Relaxed structures: SrIn5

Films of SrIn5 with (10-10) faces were cut to different thicknesses. Each has the bulk's composition, and bare surfaces. The in-plane lattice was held at the bulk's, and all atoms relaxed.

SrIn5 (P6/mmm), relaxed in r2SCAN:
{"group": "P6/mmm", "cell": {"a": 5.206, "c": 7.092}, "sites": [["In", "1b", 0, 0, 0.5], ["In", "4h", "1/3", "2/3", 0.2772], ["Sr", "1a", 0, 0, 0]]}

SrIn5 (P6/mmm), relaxed in r2SCAN+rVV10:
{"group": "P6/mmm", "cell": {"a": 5.174, "c": 7.017}, "sites": [["In", "1b", 0, 0, 0.5], ["In", "4h", "1/3", "2/3", 0.2754], ["Sr", "1a", 0, 0, 0]]}

The (10-10) surface of SrIn5 (P6/mmm), 4.5 Å film, relaxed in r2SCAN:
6
Lattice="5.2056 0 0 0 7.0921 0 0 0 15.9853" pbc="T T F"
In 0 2.092 6.456
In 0 5 6.456
Sr 2.603 0 7.993
In 2.603 3.546 7.993
In 0 2.092 9.529
In 0 5 9.529

The (10-10) surface of SrIn5 (P6/mmm), 4.5 Å film, relaxed in PBEsol:
6
Lattice="5.1706 0 0 0 6.9135 0 0 0 15.9853" pbc="T T F"
In 0 2.002 6.463
In 0 4.911 6.463
Sr 2.585 0 7.993
In 2.585 3.457 7.993
In 0 2.002 9.522
In 0 4.911 9.522

The (10-10) surface of SrIn5 (P6/mmm), 4.5 Å film, relaxed in r2SCAN+rVV10:
6
Lattice="5.1737 0 0 0 7.0171 0 0 0 15.9853" pbc="T T F"
In 0 2.057 6.46
In 0 4.96 6.46
Sr 2.587 0 7.993
In 2.587 3.509 7.993
In 0 2.057 9.525
In 0 4.96 9.525

The (10-10) surface of SrIn5 (P6/mmm), 9.0 Å film, relaxed in r2SCAN:
12
Lattice="5.2056 0 0 0 7.0921 0 0 0 20.4632" pbc="T T F"
In 0 2.069 6.568
In 0 5.023 6.568
Sr 2.603 0 8.011
In 2.603 3.546 7.992
In 0 2.005 9.539
In 0 5.088 9.539
In 2.603 2.005 10.924
In 2.603 5.088 10.924
Sr 0 0 12.452
In 0 3.546 12.471
In 2.603 2.069 13.895
In 2.603 5.023 13.895

The (10-10) surface of SrIn5 (P6/mmm), 9.0 Å film, relaxed in PBEsol:
12
Lattice="5.1706 0 0 0 6.9135 0 0 0 20.4632" pbc="T T F"
In 0 1.982 6.579
In 0 4.932 6.579
Sr 2.585 0 8.009
In 2.585 3.457 8.04
In 0 1.906 9.531
In 0 5.007 9.531
In 2.585 1.906 10.932
In 2.585 5.007 10.932
In 0 3.457 12.424
Sr 0 0 12.454
In 2.585 1.982 13.885
In 2.585 4.932 13.885

The (10-10) surface of SrIn5 (P6/mmm), 9.0 Å film, relaxed in r2SCAN+rVV10:
12
Lattice="5.1737 0 0 0 7.0171 0 0 0 20.4632" pbc="T T F"
In 0 2.032 6.575
In 0 4.985 6.575
Sr 2.587 0 8.016
In 2.587 3.509 8.006
In 0 1.972 9.536
In 0 5.046 9.536
In 2.587 1.972 10.927
In 2.587 5.046 10.927
Sr 0 0 12.447
In 0 3.509 12.457
In 2.587 2.032 13.888
In 2.587 4.985 13.888

The (10-10) surface of SrIn5 (P6/mmm), 13.4 Å film, relaxed in r2SCAN:
18
Lattice="5.2056 0 0 0 7.0921 0 0 0 24.9412" pbc="T T F"
In 0 1.881 6.494
In 0 5.211 6.494
In 2.603 3.546 6.661
Sr 2.603 0 7.906
In 0 1.991 9.502
In 0 5.102 9.502
In 2.603 1.798 10.964
In 2.603 5.294 10.964
Sr 0 0 12.471
In 0 3.546 12.471
In 2.603 1.798 13.977
In 2.603 5.294 13.977
In 0 1.991 15.439
In 0 5.102 15.439
Sr 2.603 0 17.035
In 2.603 3.546 18.28
In 0 1.881 18.448
In 0 5.211 18.448

The (10-10) surface of SrIn5 (P6/mmm), 13.4 Å film, relaxed in PBEsol:
18
Lattice="5.1706 0 0 0 6.9135 0 0 0 24.9412" pbc="T T F"
In 0 1.806 6.479
In 0 5.108 6.479
In 2.585 3.457 7.049
Sr 2.585 0 7.933
In 0 1.849 9.487
In 0 5.065 9.487
In 2.585 1.762 10.968
In 2.585 5.152 10.968
Sr 0 0 12.471
In 0 3.457 12.471
In 2.585 1.762 13.973
In 2.585 5.152 13.973
In 0 1.849 15.455
In 0 5.065 15.455
Sr 2.585 0 17.008
In 2.585 3.457 17.892
In 0 1.806 18.463
In 0 5.108 18.463

The (10-10) surface of SrIn5 (P6/mmm), 13.4 Å film, relaxed in r2SCAN+rVV10:
18
Lattice="5.1737 0 0 0 7.0171 0 0 0 24.9412" pbc="T T F"
In 0 1.826 6.501
In 0 5.191 6.501
In 2.587 3.509 6.752
Sr 2.587 0 7.934
In 0 1.936 9.508
In 0 5.081 9.508
In 2.587 1.79 10.97
In 2.587 5.227 10.97
Sr 0 0 12.471
In 0 3.509 12.471
In 2.587 1.79 13.971
In 2.587 5.227 13.971
In 0 1.936 15.433
In 0 5.081 15.433
Sr 2.587 0 17.007
In 2.587 3.509 18.189
In 0 1.826 18.44
In 0 5.191 18.44

The (10-10) surface of SrIn5 (P6/mmm), 17.9 Å film, relaxed in r2SCAN:
24
Lattice="5.2056 0 0 0 7.0921 0 0 0 29.4191" pbc="T T F"
In 0 1.88 6.479
In 0 5.213 6.479
In 2.603 3.546 6.654
Sr 2.603 0 7.914
In 0 1.991 9.471
In 0 5.101 9.471
In 2.603 1.953 10.926
In 2.603 5.139 10.926
In 0 3.546 12.444
Sr 0 0 12.473
In 2.603 1.935 13.932
In 2.603 5.157 13.932
In 0 1.935 15.487
In 0 5.157 15.487
Sr 2.603 0 16.946
In 2.603 3.546 16.975
In 0 1.953 18.493
In 0 5.139 18.493
In 2.603 1.991 19.948
In 2.603 5.101 19.948
Sr 0 0 21.505
In 0 3.546 22.765
In 2.603 1.88 22.94
In 2.603 5.213 22.94

The (10-10) surface of SrIn5 (P6/mmm), 17.9 Å film, relaxed in PBEsol:
24
Lattice="5.1706 0 0 0 6.9135 0 0 0 29.4191" pbc="T T F"
In 0 1.848 6.482
In 0 5.065 6.482
In 2.585 3.457 7.23
Sr 2.585 0 7.926
In 0 1.828 9.478
In 0 5.086 9.478
In 2.585 1.841 10.943
In 2.585 5.072 10.943
In 0 3.457 12.433
Sr 0 0 12.499
In 2.585 1.86 13.945
In 2.585 5.053 13.945
In 0 1.86 15.474
In 0 5.053 15.474
Sr 2.585 0 16.92
In 2.585 3.457 16.986
In 0 1.841 18.476
In 0 5.072 18.476
In 2.585 1.828 19.941
In 2.585 5.086 19.941
Sr 0 0 21.493
In 0 3.457 22.189
In 2.585 1.848 22.937
In 2.585 5.065 22.937

The (10-10) surface of SrIn5 (P6/mmm), 17.9 Å film, relaxed in r2SCAN+rVV10:
24
Lattice="5.1737 0 0 0 7.0171 0 0 0 29.4191" pbc="T T F"
In 0 1.841 6.509
In 0 5.176 6.509
In 2.587 3.509 6.798
Sr 2.587 0 7.951
In 0 1.944 9.495
In 0 5.073 9.495
In 2.587 1.925 10.943
In 2.587 5.092 10.943
Sr 0 0 12.481
In 0 3.509 12.468
In 2.587 1.897 13.94
In 2.587 5.12 13.94
In 0 1.897 15.479
In 0 5.12 15.479
Sr 2.587 0 16.938
In 2.587 3.509 16.951
In 0 1.925 18.476
In 0 5.092 18.476
In 2.587 1.944 19.924
In 2.587 5.073 19.924
Sr 0 0 21.468
In 0 3.509 22.621
In 2.587 1.841 22.91
In 2.587 5.176 22.91
